Relaxed structures: LiBaF3

In LiBaF3, one Ba atom in 8 was replaced by Ca or La. All runs used one cell of 40 atoms, in which the atoms and the lattice relaxed.

LiBaF3 (Pm-3m), relaxed in PBE (Quantum ESPRESSO):
{"group": "Pm-3m", "cell": {"a": 4.045}, "sites": [["Ba", "1a", 0, 0, 0], ["F", "3c", 0, 0.5, 0.5], ["Li", "1b", 0.5, 0.5, 0.5]]}

Ca substituting for Ba in LiBaF3 (Pm-3m), 1 in 8, relaxed in PBE (Quantum ESPRESSO) (doubtful: the result may have an error that comes from the set-up or the analysis):
40
Lattice="8.1642 0 0.0051 0 8.0442 0 0.0051 0 8.0697" pbc="T T T"
Ba 4.122 4.02 0.004
Ba 3.901 8.042 0.044
F 0.021 2.063 1.931
F 0.021 5.977 1.931
F 6.288 8.042 1.855
Li 2.012 1.983 1.975
Li 6.164 1.991 1.994
F 2.115 4.02 2.043
F 6.086 4.02 2.022
Li 6.164 6.049 1.994
Li 2.012 6.056 1.975
F 4.128 1.947 2.094
F 4.128 6.092 2.094
F 2.062 8.042 2.06
Ba 0.011 4.02 3.941
F 6.242 1.939 4.047
F 1.957 2.022 4.049
Ba 4.044 4.02 3.993
F 1.957 6.017 4.049
F 6.242 6.1 4.047
Ba 0.076 8.042 3.964
Ba 4.116 8.042 4.045
Li 6.123 2.023 6.043
F 4.121 2.212 5.977
F 1.786 4.02 6.006
F 6.393 4.02 6.037
F 4.121 5.827 5.977
Li 6.123 6.016 6.043
F 2.32 8.042 5.983
Li 2.009 1.964 6.089
Li 2.009 6.076 6.089
F 5.924 8.042 6.172
F 0.004 1.623 6.293
F 0.004 6.416 6.293
Ca 7.541 8.042 7.88
F 6.106 1.962 8.06
F 2.197 2.099 8.067
Ba 0.069 4.02 8.061
F 2.197 5.941 8.067
F 6.106 6.078 8.06

La substituting for Ba in LiBaF3 (Pm-3m), 1 in 8, relaxed in PBE (Quantum ESPRESSO):
{"group": "Pm-3m", "cell": {"a": 8.055}, "sites": [["Ba", "1b", 0.5, 0.5, 0.5], ["Ba", "3c", 0, 0.5, 0.5], ["Ba", "3d", 0, 0, 0.5], ["F", "12i", 0, 0.2411, 0.2411], ["F", "12j", 0.2483, 0.2483, 0.5], ["La", "1a", 0, 0, 0], ["Li", "8g", 0.2485, 0.2485, 0.2485]]}
